Crystal record: DyMo2Fe10 (Immm)

The starting structure is Materials Project mp-1225446.

Method
VASP relaxed the atoms and the lattice in PBE, with PBE PAW potentials (Fe_pv, Mo_pv, Dy_3), a 520 eV cutoff, Gaussian smearing of 0.1 eV and 6×6×6 k-points along the computed cell's own vectors. The spins are collinear and spin–orbit coupling is left out, so no moment has an orbital part. An atom's moment is the part within a sphere round it, so the atoms' moments needn't add up to the cell's. In a test, such moments on V to Ni lay typically 0.2 to 0.4 μB from measured ordered moments. In a test, a search of spin orders like the one below ended with antiparallel spins for three in four known antiferromagnets, and with parallel ones for seven in eight ferromagnets.

Computing times, on virtual CPUs of a shared Intel Xeon server
Method | k-points | Work | Runs | Total CPU time
PBE (VASP) | 6×6×6 | 1 cell of 13 atoms, relaxed | 6 | 25 h
A total includes any relaxation, mostly from another method's geometry, and further runs for band edges, spin states, other properties or references, whose cells and meshes can differ.

The 4f electrons of Dy are frozen in the core, as in Dy³⁺, so no computed moment includes theirs. By Hund's rules the free ion has 10 μB, from spin and orbit together, and a crystal's field can lower that. The PBE formation energy is against the pure elements, each relaxed by the same method, and has no fitted corrections. In a test on known compounds, such values lay typically 0.05 eV per atom from measured enthalpies, and over 0.18 in one case of ten. It doesn't show whether the crystal is stable against other compounds.

Structure
The crystal is orthorhombic, Immm (No. 71), with a = 4.717 Å, b = 8.509 Å, c = 8.571 Å. These and the sites are of the conventional cell, and the computed one has 13 atoms.

Element | Site | Position | Spin moment in PBE, without the 4f electrons of Dy (μB)
Fe | 4h | 1/2, 0.2192, 0 | 2.11
Fe | 4j | 1/2, 0, 0.2274 | 1.93
Fe | 8k | 1/4, 1/4, 1/4 | 1.70
Fe | 4g | 0, 0.3579, 0 | 2.47
Mo | 4i | 0, 0, 0.3577 | −0.51
Dy | 2a | 0, 0, 0 | −0.33

Results
Property | Method and value
Net spin moment of the 13-atom cell, without the 4f electrons of Dy | PBE gives 18.18 μB
Formation energy | PBE gives −0.012 eV/atom
Volume | PBE gives 13.23 Å³ per atom

In PBE the state given has antiparallel spins that don't cancel, and no gap or one of under 0.1 eV. Its spins started with sizes of 3 μB on Fe. The crystal was first relaxed from a start with parallel spins, and one other pattern of signs was then tried at that geometry. The first state is the one given. The other had antiparallel spins that don't cancel, with a net moment of 14.22 μB for this cell, and lay 52 meV per atom of Fe above it. An order that wasn't tried may lie lower. The relaxation kept the symmetry of the atoms and their starting spins. Any distortions of under 0.02 Å were then averaged out.